Relaxed structures: Fe2Cu2InAl

Hydrostatic pressure was applied to Fe2Cu2InAl. The atoms and the lattice relaxed at each pressure.

Fe2Cu2InAl (P-6m2), at 2.5 GPa, spin-polarized, relaxed in PBE (VASP):
{"group": "P-6m2", "cell": {"a": 4.258, "c": 5.25}, "sites": [["Al", "1b", 0, 0, 0.5], ["Cu", "1a", 0, 0, 0], ["Cu", "1d", "1/3", "2/3", 0.5], ["Fe", "2i", "2/3", "1/3", 0.2715], ["In", "1c", "1/3", "2/3", 0]]}

Fe2Cu2InAl (P-6m2), at 5 GPa, spin-polarized, relaxed in PBE (VASP):
{"group": "P-6m2", "cell": {"a": 4.233, "c": 5.212}, "sites": [["Al", "1b", 0, 0, 0.5], ["Cu", "1a", 0, 0, 0], ["Cu", "1d", "1/3", "2/3", 0.5], ["Fe", "2i", "2/3", "1/3", 0.2705], ["In", "1c", "1/3", "2/3", 0]]}

Fe2Cu2InAl (P-6m2), at 10 GPa, spin-polarized, relaxed in PBE (VASP):
{"group": "P-6m2", "cell": {"a": 4.189, "c": 5.147}, "sites": [["Al", "1b", 0, 0, 0.5], ["Cu", "1a", 0, 0, 0], ["Cu", "1d", "1/3", "2/3", 0.5], ["Fe", "2i", "2/3", "1/3", 0.2689], ["In", "1c", "1/3", "2/3", 0]]}
